Relaxed structures: BiAlS3

Hydrostatic pressure was applied to BiAlS3. The atoms and the lattice relaxed at each pressure.

BiAlS3 (R3c), at 0.5 GPa, relaxed in PBEsol:
{"group": "R3c", "cell": {"a": 6.608, "c": 16.478}, "sites": [["Al", "6a", 0, 0, 0.1503], ["Bi", "6a", 0, 0, 0.3641], ["S", "18b", 0.0129, 0.4177, 0.4118]]}

BiAlS3 (R3c), at 1 GPa, relaxed in PBEsol:
{"group": "R3c", "cell": {"a": 6.597, "c": 16.407}, "sites": [["Al", "6a", 0, 0, 0.3497], ["Bi", "6a", 0, 0, 0.1352], ["S", "18b", 0.0846, 0.3462, 0.9217]]}

BiAlS3 (R3c), at 1.5 GPa, relaxed in PBEsol:
{"group": "R3c", "cell": {"a": 6.586, "c": 16.338}, "sites": [["Al", "6a", 0, 0, 0.1502], ["Bi", "6a", 0, 0, 0.3654], ["S", "18b", 0.0128, 0.4181, 0.4115]]}
